Crystal record: Ir3Rh3Pt2Al8 (C2/m)

Ir3Rh3Pt2Al8 was built from Ru3PtAl4 (Pmmm) by replacing Ru by Rh, then replacing 50% of the Rh by Ir in an ordered pattern, then rearranging the Rh and Ir atoms into a pattern of space group C2/m.

How was it computed?
We optimised the atoms and lattice with plane-wave r2SCAN in our DFT code, keeping the symmetry. We then ran the hybrid HSE06 (our DFT code) on the result. For comparison we relaxed it with the machine-learned potential PET-MAD-S 1.6.

Computing times, on virtual CPUs of a shared AMD EPYC server
Method | k-points | One run
r2SCAN (our DFT code) | 6×6×6 | 2.1 min on 1 CPU
r2SCAN (VASP) | 6×6×6 | not given
MS1 (VASP) | 6×6×6 | not given
r2SCAN+SOC (our DFT code) | 6×6×6 | 3.1 min on 6 CPUs
HSE06 (our DFT code) | 6×6×6 | 92 s on 8 CPUs
PET-MAD-S 1.6 | n/a | under 1 s on 1 CPU
One run is the wall time to compute the 16-atom cell from scratch, at fixed geometry with those k-points, plus any analysis of its bands, orbitals and charges, which differs between methods.

HSE06 tends to make a metal's bands too wide and its moments too large, so a GGA is often nearer to measurement. The density of states is a broadened average over interpolated bands, and can be 20% or more from the value at the Fermi level itself. The k-mesh alone can make changes of about 3% in the density of states, so its trend here is hardly resolved.

Where are the atoms?
data_Ir3Rh3Pt2Al8
_symmetry_space_group_name_H-M 'C2/m'
_symmetry_Int_Tables_number 12
_cell_length_a 8.209
_cell_length_b 6.463
_cell_length_c 9.176
_cell_angle_alpha 90
_cell_angle_beta 116.55
_cell_angle_gamma 90
loop_
_atom_site_label
_atom_site_fract_x
_atom_site_fract_y
_atom_site_fract_z
Al1 0.25 0.25 0.5
Al2 0 0.2498 0
Al3 0.3777 0.2508 0.2557
Rh1 0 0 0.5
Ir1 0 0.5 0.5
Rh2 0.1233 0 0.2465
Ir2 0.6239 0 0.248
Pt1 0.7507 0 0.0004

What does the calculation predict?
Formation energy (eV/atom): r2SCAN gives −1.064, PET-MAD-S 1.6 gives −1.076
Volume per atom (Å³): r2SCAN gives 13.61, PET-MAD-S 1.6 gives 13.66
Bulk modulus (GPa): PET-MAD-S 1.6 gives 180
Density of states within 0.4 eV of E_F (states/eV per atom): r2SCAN gives 0.26, HSE06 gives 0.20

It has no band gap in r2SCAN. It has none in HSE06 either.

What is known of its stability?
At 0 K, PET-MAD-S 1.6 finds no imaginary vibration in a supercell of 64 atoms.